Relaxed structures: CoFe

Films of CoFe with (010) faces were cut to different thicknesses. Each has the bulk's composition, and bare surfaces. Indices refer to the conventional cell of the ordered crystal (P21/m). On the cubic axes of the simpler crystal in which Fe and Co aren't told apart, (010) is of the type {110}. The in-plane lattice was held at the bulk's, and all atoms relaxed.

CoFe (P21/m), spin-polarized, relaxed in PBE (Quantum ESPRESSO):
{"group": "P2_1/m", "cell": {"a": 2.47, "b": 4.014, "c": 4.703, "beta": 100.46}, "sites": [["Co", "2e", 0.3671, 0.75, 0.1292], ["Fe", "2e", 0.126, 0.25, 0.3701]]}

The (010) surface of CoFe (P21/m), 4.0 Å film, spin-polarized, relaxed in PBE (Quantum ESPRESSO):
4
Lattice="4.7035 -0.0007 0 -0.4482 2.4285 0 0 0 15.0033" pbc="T T F"
Fe 2.555 2.123 6.518
Co 0.443 0.902 6.587
Co 3.812 1.526 8.417
Fe 1.701 0.305 8.486

The (010) surface of CoFe (P21/m), 8.0 Å film, spin-polarized, relaxed in PBE (Quantum ESPRESSO):
8
Lattice="4.7035 -0.0007 0 -0.4482 2.4285 0 0 0 19.01" pbc="T T F"
Fe 2.569 2.119 6.495
Co 0.445 0.907 6.568
Fe 1.693 0.306 8.495
Co 3.81 1.53 8.49
Co 0.446 0.897 10.52
Fe 2.562 2.122 10.515
Co 3.811 1.521 12.442
Fe 1.686 0.308 12.515

The (010) surface of CoFe (P21/m), 12.0 Å film, spin-polarized, relaxed in PBE (Quantum ESPRESSO):
12
Lattice="4.7035 -0.0007 0 -0.4482 2.4285 0 0 0 23.0166" pbc="T T F"
Fe 2.573 2.122 6.488
Co 0.447 0.91 6.563
Fe 1.696 0.308 8.491
Co 3.809 1.535 8.482
Co 0.44 0.892 10.5
Fe 2.572 2.123 10.508
Fe 1.683 0.305 12.508
Co 3.815 1.536 12.516
Co 0.446 0.893 14.534
Fe 2.56 2.12 14.525
Fe 1.682 0.306 16.529
Co 3.808 1.518 16.454

The (010) surface of CoFe (P21/m), 16.0 Å film, spin-polarized, relaxed in PBE (Quantum ESPRESSO):
16
Lattice="4.7035 -0.0007 0 -0.4482 2.4285 0 0 0 27.0233" pbc="T T F"
Fe 2.571 2.12 6.488
Co 0.446 0.908 6.563
Fe 1.694 0.306 8.489
Co 3.807 1.534 8.48
Co 0.439 0.892 10.499
Fe 2.57 2.123 10.505
Fe 1.684 0.304 12.507
Co 3.813 1.54 12.51
Co 0.442 0.888 14.513
Fe 2.571 2.123 14.516
Fe 1.685 0.304 16.519
Co 3.816 1.535 16.525
Co 0.448 0.894 18.543
Fe 2.561 2.122 18.534
Fe 1.684 0.308 20.535
Co 3.81 1.52 20.461
